Relaxed structures: CaMgNi4

One point defect at a time was put into CaMgNi4: Ni-on-Mg antisite; B interstitial. The perfect cell has 24 atoms. Its lattice was held, and the atoms relaxed.

A neutral Ni-on-Mg antisite in CaMgNi4 (F-43m), 24-atom cell, relaxed in PBEsol (Quantum ESPRESSO):
{"group": "P-43m", "cell": {"a": 6.907}, "sites": [["Ca", "4e", 0.2425, 0.2425, 0.2425], ["Mg", "3c", 0, 0.5, 0.5], ["Ni", "1a", 0, 0, 0], ["Ni", "4e", 0.3748, 0.3748, 0.6252], ["Ni", "12i", 0.1249, 0.1249, 0.6277]]}

A neutral B interstitial in CaMgNi4 (F-43m), 24-atom cell, relaxed in PBEsol (Quantum ESPRESSO):
{"group": "R3m", "cell": {"a": 9.767, "c": 11.962}, "sites": [["B", "3a", 0, 0, 0.3968], ["Ca", "3a", 0, 0, 0.9835], ["Ca", "9b", 0.0154, 0.5077, 0.0042], ["Mg", "3a", 0, 0, 0.2116], ["Mg", "9b", 0.0036, 0.5018, 0.2531], ["Ni", "3a", 0, 0, 0.6295], ["Ni", "9b", 0.0015, 0.5007, 0.622], ["Ni", "9b", 0.0849, 0.1697, 0.7884], ["Ni", "9b", 0.1867, 0.0934, 0.474], ["Ni", "18c", 0.0873, 0.4168, 0.7883]]}
